Relaxed structures: Mo3Co2PtAl2

One point defect at a time was put into Mo3Co2PtAl2: Al vacancy (12-fold site); Al-on-Pt antisite. The perfect cell has 32 atoms. Its lattice was held, and the atoms relaxed.

A neutral Al vacancy (12-fold site) in Mo3Co2PtAl2 (Pm), 32-atom cell, spin-polarized, relaxed in PBEsol:
31
Lattice="-2.9533 4.3282 4.9067 2.9533 4.3282 -4.9067 -7.7506 0 -4.267" pbc="T T T"
Mo -3.691 4.328 -8.433
Mo -2.581 4.328 -6.256
Al 0.264 4.328 -6.155
Al -5.133 4.328 -5.95
Pt -6.307 2.105 -5.254
Pt -6.307 6.552 -5.254
Co -3.617 2.167 -5.225
Co -3.617 6.49 -5.225
Co 1.58 4.328 -3.989
Mo -1.283 4.328 -3.829
Co -3.869 4.328 -3.688
Mo -6.531 4.328 -3.546
Al -4.928 2.161 -3.052
Al -4.928 6.496 -3.052
Mo -2.235 2.139 -2.861
Mo -2.235 6.517 -2.861
Mo -7.61 2.307 -2.481
Mo -7.61 6.349 -2.481
Mo -0.169 4.328 -1.636
Al -2.776 4.328 -1.342
Mo -5.723 4.328 -1.229
Pt -3.969 2.171 -0.666
Co -1.175 2.154 -0.67
Pt -3.969 6.485 -0.666
Co -1.175 6.502 -0.67
Co -1.419 4.328 0.837
Mo -4.156 4.328 1.071
Co -6.783 4.328 1.222
Al -2.504 2.133 1.508
Al -2.504 6.523 1.508
Mo -3.056 4.328 3.223

A neutral Al vacancy (12-fold site) in Mo3Co2PtAl2 (Pm), 32-atom cell, spin-polarized, relaxed in r2SCAN (doubtful):
31
Lattice="-2.9775 4.3398 4.944 2.9775 4.3398 -4.944 -7.7716 0 -4.2738" pbc="T T T"
Mo -3.733 4.34 -8.509
Mo -2.564 4.34 -6.375
Al 0.267 4.34 -6.278
Al -5.194 4.34 -6.064
Pt -6.233 2.108 -5.266
Pt -6.233 6.572 -5.266
Co -3.501 2.231 -5.111
Co -3.501 6.449 -5.111
Co 1.484 4.34 -4.103
Mo -1.349 4.34 -3.888
Co -3.973 4.34 -3.823
Mo -6.636 4.34 -3.594
Al -4.957 2.186 -2.974
Al -4.957 6.493 -2.974
Mo -2.217 2.143 -2.874
Mo -2.217 6.536 -2.874
Mo -7.62 2.293 -2.468
Mo -7.62 6.386 -2.468
Mo -0.226 4.34 -1.661
Al -2.861 4.34 -1.458
Mo -5.73 4.34 -1.299
Pt -3.904 2.167 -0.663
Pt -3.904 6.513 -0.663
Co -1.074 2.123 -0.499
Co -1.074 6.557 -0.499
Co -1.452 4.34 0.851
Mo -4.235 4.34 1.05
Co -6.889 4.34 1.09
Al -2.558 2.135 1.638
Al -2.558 6.544 1.638
Mo -3.054 4.34 3.195

A neutral Al-on-Pt antisite in Mo3Co2PtAl2 (Pm), 32-atom cell, spin-polarized, relaxed in PBEsol:
32
Lattice="-2.9533 4.3282 4.9067 2.9533 4.3282 -4.9067 -7.7506 0 -4.267" pbc="T T T"
Mo -3.604 4.332 -8.42
Mo -2.594 4.314 -6.173
Al 0.204 4.327 -6.246
Al -5.157 4.349 -5.923
Co -3.703 2.164 -5.233
Pt -6.354 6.492 -5.23
Co -3.602 6.492 -5.232
Al -6.414 2.164 -5.133
Co 1.523 4.316 -4.048
Mo -1.214 4.33 -3.838
Co -3.856 4.317 -3.717
Mo -6.557 4.325 -3.514
Al -4.905 6.492 -3.057
Al -4.867 2.164 -2.967
Mo -2.205 2.164 -2.878
Mo -2.231 6.492 -2.883
Mo -7.546 2.164 -2.562
Mo -7.602 6.492 -2.541
Mo -0.169 4.315 -1.616
Mo -5.548 4.342 -1.266
Al -2.75 4.329 -1.34
Al -8.111 4.307 -1.017
Co -1.194 2.164 -0.658
Pt -3.979 6.492 -0.673
Co -1.214 6.492 -0.693
Pt -3.939 2.164 -0.636
Co -1.43 4.341 0.858
Mo -4.167 4.326 1.068
Co -6.809 4.339 1.189
Al -2.477 2.164 1.549
Al -2.509 6.492 1.454
Mo -3.122 4.342 3.29
